Relaxed structures: TiRu2IrO8

One point defect at a time was put into TiRu2IrO8: O vacancy (site 3 of 4); Ru vacancy (site 1 of 2). The perfect cell has 24 atoms. Its lattice was held, and the atoms relaxed.

A neutral O vacancy (site 3 of 4) in TiRu2IrO8 (Cmm2), 24-atom cell, relaxed in LDA (Quantum ESPRESSO):
23
Lattice="6.3292 0 0 0 -6.3815 0 -3.1646 3.1907 -6.0573" pbc="T T T"
Ir 3.164 -3.191 -6.05
O -0.055 -1.921 -6.055
O -0.055 1.921 -6.055
Ti -0.012 -3.191 -4.611
O -1.25 0 -4.604
O 1.222 0 -4.592
O -1.937 -3.191 -4.485
O 1.921 -3.191 -4.488
Ti 3.121 0 -4.441
Ru -0.009 0 -3.055
O 0.067 -4.46 -2.991
O 0.067 -1.921 -2.991
O 3.107 -1.289 -3.024
O 3.107 1.289 -3.024
Ru 3.148 -3.191 -2.924
Ru 0.198 -3.191 -1.509
O 4.403 -3.191 -1.538
O 1.234 0 -1.533
Ru 3.156 0 -1.513
O 5.083 0 -1.533
Ir 3.101 -3.191 -0.13
O 0.058 -4.436 -0.001
O 0.058 -1.946 -0.001

A neutral Ru vacancy (site 1 of 2) in TiRu2IrO8 (Cmm2), 24-atom cell, relaxed in LDA (Quantum ESPRESSO):
23
Lattice="6.3292 0 0 0 -6.3815 0 -3.1646 3.1907 -6.0573" pbc="T T T"
Ir 3.165 -3.191 -6.039
O 3.165 -1.331 -5.923
O 3.165 1.331 -5.923
Ti 3.165 0 -4.722
O -1.923 -3.191 -4.524
O 1.923 -3.191 -4.524
O -1.249 0 -4.547
O 1.249 0 -4.547
Ti 0 -3.191 -4.367
O 0 -4.555 -3.184
O 0 -1.826 -3.184
Ru 3.165 -3.191 -2.986
O 3.165 -1.257 -3.002
Ru 0 0 -3.045
O 3.165 1.257 -3.002
O 2.026 -3.191 -1.527
O 4.304 -3.191 -1.527
O 1.216 0 -1.521
Ru 3.165 0 -1.519
O 5.113 0 -1.521
O 3.165 -5.135 -0.01
Ir 3.165 -3.191 -0.018
O 3.165 -1.247 -0.01
